Relaxed structures from a DFT study of InP (F-43m) with Ge on 3.7% of the P sites (7.3×10²⁰ cm⁻³); periodic array of neutral dopants, at the undoped r2SCAN+rVV10 lattice

They can include metastable forms, forms that only their symmetry keeps from distorting, and reference structures, such as a clean host or a free molecule. Many lattices were held, and may come from another functional.

A doped cell (GeIn27P26), relaxed in r2SCAN on the undoped crystal's lattice:
{"group": "F-43m", "cell": {"a": 17.657}, "sites": [["Ge", "4c", 0.25, 0.25, 0.25], ["In", "4a", 0, 0, 0], ["In", "16e", 0.1659, 0.1659, 0.3341], ["In", "16e", 0.1667, 0.1667, 0.6667], ["In", "24f", 0, 0, 0.3333], ["In", "48h", 0.0002, 0.1667, 0.1667], ["P", "16e", 0.0833, 0.0833, 0.5833], ["P", "16e", 0.0833, 0.0833, 0.9167], ["P", "24g", 0.0833, 0.25, 0.75], ["P", "48h", 0.0827, 0.0827, 0.2501]]}
